Relaxed structures: CuS2

Films of CuS2 with (001) faces were cut to different thicknesses. Each has the bulk's composition, and bare surfaces. The in-plane lattice was held at the bulk's, and all atoms relaxed.

CuS2 (Pa-3), relaxed in PBEsol (Quantum ESPRESSO):
{"group": "Pa-3", "cell": {"a": 5.699}, "sites": [["Cu", "4a", 0, 0, 0], ["S", "8c", 0.1028, 0.6028, 0.8972]]}

CuS2 (Pa-3), relaxed in LDA (CP2K):
{"group": "Pa-3", "cell": {"a": 5.674}, "sites": [["Cu", "4a", 0, 0, 0], ["S", "8c", 0.1029, 0.6029, 0.8971]]}

The (001) surface of CuS2 (Pa-3), 5.7 Å film, relaxed in r2SCAN (VASP):
12
Lattice="5.784 0 0 0 5.784 0 0 0 17.0341" pbc="T T F"
S 5.131 0.654 6.467
S 3.545 3.546 6.467
Cu 5.674 2.861 7.239
Cu 3.002 5.753 7.239
S 2.279 2.27 7.441
S 0.613 5.162 7.441
S 5.171 2.27 9.593
S 3.505 5.162 9.593
Cu 2.782 2.861 9.795
Cu 0.11 5.753 9.795
S 2.239 0.654 10.567
S 0.653 3.546 10.567

The (001) surface of CuS2 (Pa-3), 5.7 Å film, relaxed in PBEsol (Quantum ESPRESSO):
12
Lattice="5.7002 0 0 0 5.7002 0 0 0 17.0341" pbc="T T F"
S 5.042 0.656 6.475
S 3.508 3.506 6.475
Cu 5.587 2.819 7.269
Cu 2.963 5.669 7.269
S 2.228 2.225 7.466
S 0.622 5.075 7.466
S 5.078 2.225 9.568
S 3.472 5.075 9.568
Cu 2.737 2.819 9.765
Cu 0.113 5.669 9.765
S 2.192 0.656 10.559
S 0.658 3.506 10.559

The (001) surface of CuS2 (Pa-3), 5.7 Å film, relaxed in LDA (CP2K):
12
Lattice="5.6738 0 0 0 5.6738 0 0 0 17.0341" pbc="T T F"
S 5.022 0.651 6.488
S 3.488 3.488 6.488
Cu 5.558 2.801 7.286
Cu 2.953 5.638 7.286
S 2.221 2.221 7.491
S 0.616 5.058 7.491
S 5.058 2.221 9.543
S 3.453 5.058 9.543
Cu 2.721 2.801 9.748
Cu 0.116 5.638 9.748
S 2.185 0.651 10.546
S 0.651 3.488 10.546

The (001) surface of CuS2 (Pa-3), 8.6 Å film, relaxed in r2SCAN (VASP):
18
Lattice="5.784 0 0 0 5.784 0 0 0 19.8945" pbc="T T F"
S 5.162 0.681 6.44
S 3.514 3.573 6.44
Cu 5.68 2.884 7.189
Cu 2.996 5.776 7.189
S 2.306 2.34 7.508
S 0.586 5.232 7.508
S 5.17 2.281 9.425
S 3.506 5.173 9.425
Cu 0 0 9.947
Cu 2.892 2.892 9.947
S 2.278 0.611 10.469
S 0.614 3.503 10.469
S 5.198 0.552 12.387
S 3.478 3.444 12.387
Cu 2.788 0.008 12.705
Cu 0.104 2.9 12.705
S 2.27 2.211 13.454
S 0.622 5.103 13.454

The (001) surface of CuS2 (Pa-3), 8.6 Å film, relaxed in PBEsol (Quantum ESPRESSO):
18
Lattice="5.7002 0 0 0 5.7002 0 0 0 19.8945" pbc="T T F"
S 5.073 0.685 6.467
S 3.477 3.535 6.467
Cu 2.949 0.005 7.227
Cu 5.601 2.856 7.227
S 2.257 2.298 7.548
S 0.593 5.148 7.548
S 5.079 2.235 9.42
S 3.471 5.085 9.42
Cu 0 0 9.947
Cu 2.85 2.85 9.947
S 2.229 0.616 10.474
S 0.621 3.466 10.474
S 5.107 0.552 12.346
S 3.443 3.402 12.346
Cu 0.099 2.845 12.668
Cu 2.751 5.695 12.668
S 2.223 2.165 13.428
S 0.627 5.015 13.428

The (001) surface of CuS2 (Pa-3), 8.6 Å film, relaxed in LDA (CP2K):
18
Lattice="5.6738 0 0 0 5.6738 0 0 0 19.8945" pbc="T T F"
S 5.051 0.679 6.497
S 3.459 3.516 6.497
Cu 5.575 2.836 7.251
Cu 2.936 5.673 7.251
S 2.248 2.29 7.583
S 0.589 5.127 7.583
S 5.057 2.226 9.42
S 3.454 5.063 9.42
Cu 0 0 9.947
Cu 2.837 2.837 9.947
S 2.22 0.611 10.474
S 0.617 3.448 10.474
S 5.085 0.547 12.311
S 3.426 3.384 12.311
Cu 2.738 0.001 12.643
Cu 0.099 2.838 12.643
S 2.214 2.158 13.397
S 0.623 4.995 13.397

The (001) surface of CuS2 (Pa-3), 11.4 Å film, relaxed in r2SCAN (VASP):
24
Lattice="5.784 0 0 0 5.784 0 0 0 22.755" pbc="T T F"
S 5.157 0.685 6.434
S 3.519 3.577 6.434
Cu 2.988 0.016 7.178
Cu 5.688 2.908 7.178
S 2.3 2.34 7.491
S 0.592 5.232 7.491
S 5.185 2.25 9.393
S 3.491 5.142 9.393
Cu 2.871 2.85 9.909
Cu 0.021 5.742 9.909
S 2.31 0.535 10.527
S 0.582 3.427 10.527
S 5.202 0.535 12.228
S 3.474 3.427 12.228
Cu 5.763 2.85 12.846
Cu 2.913 5.742 12.846
S 2.293 2.25 13.362
S 0.599 5.142 13.362
S 5.192 2.34 15.264
S 3.484 5.232 15.264
Cu 0.096 0.016 15.577
Cu 2.796 2.908 15.577
S 2.265 0.685 16.321
S 0.627 3.577 16.321

The (001) surface of CuS2 (Pa-3), 11.4 Å film, relaxed in PBEsol (Quantum ESPRESSO):
24
Lattice="5.7002 0 0 0 5.7002 0 0 0 22.755" pbc="T T F"
S 5.067 0.695 6.488
S 3.483 3.545 6.488
Cu 2.935 0.024 7.237
Cu 5.615 2.874 7.237
S 2.252 2.302 7.554
S 0.598 5.152 7.554
S 5.096 2.199 9.41
S 3.454 5.049 9.41
Cu 2.829 2.796 9.929
Cu 0.021 5.646 9.929
S 2.264 0.534 10.556
S 0.586 3.384 10.556
S 5.114 0.534 12.199
S 3.436 3.384 12.199
Cu 5.68 2.796 12.826
Cu 2.871 5.646 12.826
S 2.246 2.199 13.345
S 0.604 5.049 13.345
S 5.102 2.302 15.201
S 3.448 5.152 15.201
Cu 0.085 0.024 15.518
Cu 2.765 2.874 15.518
S 2.217 0.695 16.267
S 0.633 3.545 16.267

The (001) surface of CuS2 (Pa-3), 11.4 Å film, relaxed in LDA (CP2K):
24
Lattice="5.6738 0 0 0 5.6738 0 0 0 22.755" pbc="T T F"
S 5.046 0.687 6.523
S 3.465 3.524 6.523
Cu 2.923 0.016 7.271
Cu 5.587 2.853 7.271
S 2.243 2.289 7.592
S 0.594 5.126 7.592
S 5.072 2.193 9.421
S 3.439 5.03 9.421
Cu 2.818 2.788 9.943
Cu 0.019 5.625 9.943
S 2.252 0.537 10.562
S 0.585 3.374 10.562
S 5.089 0.537 12.193
S 3.422 3.374 12.193
Cu 5.655 2.788 12.812
Cu 2.855 5.625 12.812
S 2.235 2.193 13.334
S 0.602 5.03 13.334
S 5.08 2.289 15.163
S 3.431 5.126 15.163
Cu 0.087 0.016 15.484
Cu 2.75 2.853 15.484
S 2.209 0.687 16.232
S 0.628 3.524 16.232
